Relaxed structures: In4Al3As4Sb3

One point defect at a time was put into In4Al3As4Sb3: Al vacancy (next to 1 As and 3 Sb); As vacancy (site 1 of 4); O interstitial. The perfect cell has 42 atoms. Its lattice was held, and the atoms relaxed.

A neutral Al vacancy (next to 1 As and 3 Sb) in In4Al3As4Sb3 (R3m), 42-atom cell, spin-polarized, relaxed in r2SCAN:
41
Lattice="6.4926 3.7485 0 0 7.497 0 0 -2.499 24.8604" pbc="T T T"
As 2.165 3.746 0.126
As 6.491 3.746 0.126
As 4.328 7.496 0.122
In 0 -0.001 2.757
In 2.164 3.747 2.757
In 4.328 7.496 2.752
Sb 2.165 1.248 3.924
Sb 4.328 4.998 3.924
Sb 6.491 8.745 3.924
Al 2.169 1.246 6.607
Al 4.328 5.004 6.608
Al 6.488 8.743 6.607
As 0.001 2.499 7.287
As 4.328 2.499 7.287
As 2.163 6.247 7.287
Al 4.328 2.465 9.785
Al 2.195 6.267 9.785
Al 6.462 6.267 9.785
As 0 0.002 10.448
As 2.164 3.75 10.448
As 4.328 7.498 10.458
Al -0.001 0.002 12.932
Al 2.165 3.75 12.932
Sb 2.377 1.128 13.683
Sb 4.328 5.248 13.682
Sb 6.28 8.625 13.683
In 2.152 1.258 16.47
In 0.012 5.006 16.47
In 4.328 4.984 16.469
Sb 4.328 2.486 17.719
Sb 2.177 6.256 17.719
Sb 6.479 6.256 17.719
In 0.004 2.495 20.547
In 4.328 2.503 20.547
In 2.16 6.243 20.547
As 0 -0.001 21.45
As 2.164 3.747 21.45
As 4.328 7.496 21.44
In 0.001 -0.002 24.097
In 2.163 3.746 24.097
In 4.328 7.496 24.089

A neutral Al vacancy (next to 1 As and 3 Sb) in In4Al3As4Sb3 (R3m), 42-atom cell, spin-polarized, relaxed in PBEsol (doubtful: it relaxed to a cell whose proportions differ from the given one's by over 8%):
41
Lattice="6.4725 3.7364 0.0001 -0.0004 7.4736 -0.0001 0.0006 -2.4914 24.7439" pbc="T T T"
As 2.16 3.734 0.114
As 6.47 3.734 0.114
As 4.315 7.475 0.112
In 2.159 3.736 2.734
In 6.471 3.735 2.734
In 4.315 7.475 2.731
Sb 2.157 1.245 3.928
Sb 0.001 4.982 3.928
Sb 4.315 4.983 3.928
Al 2.161 1.244 6.623
Al 4.315 4.987 6.623
Al 6.469 8.717 6.623
As 4.315 2.49 7.278
As 2.159 6.23 7.279
As 6.471 6.23 7.279
Al 4.315 2.432 9.782
Al 2.211 6.261 9.783
Al 6.419 6.261 9.783
As 0 0.003 10.399
As 2.158 3.739 10.399
As 4.315 7.476 10.566
Al 2.159 3.736 12.884
Al 6.471 3.736 12.884
Sb 2.451 1.075 13.57
Sb 4.315 5.325 13.57
Sb 6.179 8.548 13.57
In 2.144 1.252 16.347
In 0.013 4.989 16.347
In 4.315 4.965 16.346
Sb 4.315 2.473 17.608
Sb 2.173 6.235 17.607
Sb 6.457 6.235 17.607
In 0.008 2.485 20.43
In 4.315 2.498 20.431
In 2.15 6.222 20.43
As 0.001 -0.001 21.332
As 2.158 3.735 21.332
As 4.315 7.471 21.313
In 0.001 -0.002 23.972
In 2.158 3.735 23.972
In 4.315 7.472 23.957

A neutral As vacancy (site 1 of 4) in In4Al3As4Sb3 (R3m), 42-atom cell, relaxed in r2SCAN:
41
Lattice="6.4926 3.7485 0 0 7.497 0 0 -2.499 24.8604" pbc="T T T"
As 0.001 -0.002 0.212
As 2.163 3.746 0.212
In 4.329 7.497 1.723
In 0 0 2.844
In 2.164 3.748 2.844
Sb 2.398 1.113 3.689
Sb 4.329 5.267 3.691
Sb 6.259 8.61 3.689
Al 2.223 1.215 6.386
Al 4.329 5.064 6.387
Al 6.435 8.712 6.386
As 0.03 2.481 7.134
As 4.329 2.532 7.134
As 2.134 6.23 7.134
Al 0.013 2.492 9.624
Al 4.328 2.514 9.624
Al 2.151 6.241 9.625
As 6.491 3.75 10.382
As 2.166 3.75 10.382
As 4.328 7.497 10.35
Al 2.168 3.752 12.874
Al 6.489 3.752 12.874
Al 4.328 7.494 12.852
Sb 2.168 1.249 13.806
Sb 4.328 5.003 13.827
Sb 6.489 8.746 13.806
In 2.167 1.248 16.653
In 4.328 5.002 16.687
In 6.489 8.745 16.653
Sb 0.013 2.505 17.856
Sb 4.328 2.489 17.855
Sb 2.15 6.253 17.855
In 0.006 2.502 20.731
In 4.328 2.494 20.729
In 2.158 6.251 20.73
As 2.193 3.765 21.659
As 6.464 3.765 21.659
As 4.328 7.466 21.658
In 2.299 3.823 24.363
In 6.358 3.823 24.363
In 4.328 7.344 24.361

A neutral As vacancy (site 1 of 4) in In4Al3As4Sb3 (R3m), 42-atom cell, relaxed in PBEsol (doubtful: it relaxed to a cell whose proportions differ from the given one's by over 8%):
41
Lattice="6.4725 3.7364 0.0001 -0.0004 7.4736 -0.0001 0.0006 -2.4914 24.7439" pbc="T T T"
As 0.002 -0.004 0.246
As 2.154 3.733 0.246
In 4.317 7.476 1.559
In 0 0 2.881
In 2.158 3.736 2.881
Sb 2.461 1.069 3.668
Sb 4.315 5.331 3.67
Sb 6.17 8.543 3.669
Al 2.218 1.207 6.366
Al 4.314 5.049 6.368
Al 6.41 8.68 6.368
As 0.035 2.468 7.091
As 4.314 2.527 7.091
As 2.121 6.205 7.091
Al 0.014 2.482 9.58
Al 4.314 2.507 9.579
Al 2.142 6.219 9.58
As 2.158 3.737 10.329
As 6.47 3.737 10.329
As 4.314 7.472 10.289
Al 2.161 3.74 12.812
Al 6.468 3.74 12.812
Al 4.315 7.469 12.783
Sb 2.162 1.244 13.74
Sb 6.468 8.717 13.74
Sb 4.315 4.989 13.765
In 2.162 1.245 16.568
In 4.316 4.989 16.604
In 6.47 8.718 16.568
Sb 0.017 2.498 17.781
Sb 4.316 2.482 17.78
Sb 2.143 6.235 17.782
In 0.009 2.497 20.648
In 4.317 2.486 20.645
In 2.152 6.234 20.648
As 2.187 3.754 21.556
As 6.447 3.754 21.558
As 4.317 7.446 21.556
In 2.275 3.799 24.238
In 6.352 3.799 24.241
In 4.314 7.342 24.239
